Relaxed structures: Ti2HfCN2

In Ti2HfCN2, one N atom in 10 was replaced by B or Se. All runs used one cell of 30 atoms, in which the atoms and the lattice relaxed.

B substituting for N in Ti2HfCN2 (I4/mmm), 1 in 10, relaxed in PBEsol:
{"group": "I4", "cell": {"a": 6.956, "c": 12.975}, "sites": [["B", "2a", 0, 0, 0.9291], ["C", "2a", 0, 0, 0.5984], ["C", "8c", 0.1004, 0.3009, 0.1012], ["Hf", "2a", 0, 0, 0.1054], ["Hf", "8c", 0.1004, 0.3003, 0.5996], ["N", "2a", 0, 0, 0.2725], ["N", "8c", 0.1004, 0.302, 0.7705], ["N", "8c", 0.1006, 0.2982, 0.4286], ["Ti", "2a", 0, 0, 0.4305], ["Ti", "2a", 0, 0, 0.7668], ["Ti", "8c", 0.0979, 0.3001, 0.9302], ["Ti", "8c", 0.1002, 0.3018, 0.2691]]}

B substituting for N in Ti2HfCN2 (I4/mmm), 1 in 10, relaxed in r2SCAN:
{"group": "I4", "cell": {"a": 7.008, "c": 13.049}, "sites": [["B", "2a", 0, 0, 0.929], ["C", "2a", 0, 0, 0.5982], ["C", "8c", 0.1004, 0.3012, 0.1015], ["Hf", "2a", 0, 0, 0.1051], ["Hf", "8c", 0.1003, 0.3002, 0.5995], ["N", "2a", 0, 0, 0.2726], ["N", "8c", 0.1005, 0.3025, 0.7704], ["N", "8c", 0.1007, 0.298, 0.4286], ["Ti", "2a", 0, 0, 0.4306], ["Ti", "2a", 0, 0, 0.7672], ["Ti", "8c", 0.0964, 0.2978, 0.9302], ["Ti", "8c", 0.099, 0.3012, 0.2691]]}

Se substituting for N in Ti2HfCN2 (I4/mmm), 1 in 10, relaxed in PBEsol:
{"group": "I4", "cell": {"a": 7.033, "c": 13.172}, "sites": [["C", "2a", 0, 0, 0.5967], ["C", "8c", 0.1002, 0.3007, 0.1015], ["Hf", "2a", 0, 0, 0.119], ["Hf", "8c", 0.1023, 0.301, 0.5997], ["N", "2a", 0, 0, 0.2755], ["N", "8c", 0.1003, 0.3011, 0.77], ["N", "8c", 0.1059, 0.2962, 0.4288], ["Se", "2a", 0, 0, 0.9292], ["Ti", "2a", 0, 0, 0.4295], ["Ti", "2a", 0, 0, 0.7495], ["Ti", "8c", 0.1151, 0.3108, 0.2684], ["Ti", "8c", 0.1267, 0.3282, 0.9317]]}

Se substituting for N in Ti2HfCN2 (I4/mmm), 1 in 10, relaxed in r2SCAN:
{"group": "I4", "cell": {"a": 7.092, "c": 13.255}, "sites": [["C", "2a", 0, 0, 0.5972], ["C", "8c", 0.1006, 0.3008, 0.1019], ["Hf", "2a", 0, 0, 0.1198], ["Hf", "8c", 0.1025, 0.3012, 0.5997], ["N", "2a", 0, 0, 0.2753], ["N", "8c", 0.1002, 0.3015, 0.7699], ["N", "8c", 0.1044, 0.2956, 0.4288], ["Se", "2a", 0, 0, 0.9295], ["Ti", "2a", 0, 0, 0.4289], ["Ti", "2a", 0, 0, 0.7495], ["Ti", "8c", 0.1182, 0.3128, 0.268], ["Ti", "8c", 0.1304, 0.3281, 0.9318]]}
